Relaxed structures: In2AsSb

In In2AsSb, one Sb atom in 7 was replaced by Se, Sn or Te. All runs used one cell of 28 atoms, in which the atoms and the lattice relaxed.

Se substituting for Sb in In2AsSb (R3m), 1 in 7, relaxed in r2SCAN (VASP):
{"group": "R3", "cell": {"a": 11.852, "c": 21.941}, "sites": [["As", "3a", 0, 0, 0.3034], ["As", "9b", 0.049, 0.8101, 0.9681], ["As", "9b", 0.1449, 0.4319, 0.3034], ["In", "3a", 0, 0, 0.4237], ["In", "3a", 0, 0, 0.9333], ["In", "9b", 0.0469, 0.8084, 0.6004], ["In", "9b", 0.0528, 0.814, 0.0889], ["In", "9b", 0.1415, 0.4297, 0.935], ["In", "9b", 0.1446, 0.432, 0.4237], ["Sb", "9b", 0.0484, 0.8079, 0.4709], ["Sb", "9b", 0.146, 0.4262, 0.8052], ["Se", "3a", 0, 0, 0.803]]}

Se substituting for Sb in In2AsSb (R3m), 1 in 7, relaxed in PBEsol (VASP):
{"group": "R3", "cell": {"a": 11.791, "c": 21.845}, "sites": [["As", "3a", 0, 0, 0.3034], ["As", "9b", 0.049, 0.8102, 0.9679], ["As", "9b", 0.145, 0.432, 0.3034], ["In", "3a", 0, 0, 0.4238], ["In", "3a", 0, 0, 0.9329], ["In", "9b", 0.0469, 0.8084, 0.6002], ["In", "9b", 0.0533, 0.8145, 0.0888], ["In", "9b", 0.1413, 0.4297, 0.9351], ["In", "9b", 0.1449, 0.4325, 0.4239], ["Sb", "9b", 0.0483, 0.8077, 0.4708], ["Sb", "9b", 0.1464, 0.4262, 0.8054], ["Se", "3a", 0, 0, 0.8035]]}

Sn substituting for Sb in In2AsSb (R3m), 1 in 7, relaxed in r2SCAN (VASP):
{"group": "R3", "cell": {"a": 11.804, "c": 22.156}, "sites": [["As", "3a", 0, 0, 0.7317], ["As", "9b", 0.047, 0.8093, 0.3997], ["As", "9b", 0.1417, 0.4272, 0.7315], ["In", "3a", 0, 0, 0.3602], ["In", "3a", 0, 0, 0.8511], ["In", "9b", 0.0472, 0.8079, 0.5188], ["In", "9b", 0.0475, 0.8093, 0.0287], ["In", "9b", 0.1438, 0.4275, 0.3615], ["In", "9b", 0.1464, 0.4335, 0.8508], ["Sb", "9b", 0.0501, 0.8112, 0.9001], ["Sb", "9b", 0.1417, 0.4278, 0.233], ["Sn", "3a", 0, 0, 0.2346]]}

Te substituting for Sb in In2AsSb (R3m), 1 in 7, relaxed in r2SCAN (VASP):
{"group": "R3", "cell": {"a": 11.93, "c": 21.967}, "sites": [["As", "3a", 0, 0, 0.6972], ["As", "9b", 0.0476, 0.2368, 0.3647], ["As", "9b", 0.1425, 0.7158, 0.698], ["In", "3a", 0, 0, 0.0601], ["In", "3a", 0, 0, 0.5767], ["In", "9b", 0.0459, 0.2368, 0.732], ["In", "9b", 0.0492, 0.2467, 0.2449], ["In", "9b", 0.1426, 0.7148, 0.0655], ["In", "9b", 0.1443, 0.7163, 0.5773], ["Sb", "9b", 0.0496, 0.2375, 0.862], ["Sb", "9b", 0.1418, 0.7129, 0.1954], ["Te", "3a", 0, 0, 0.1961]]}
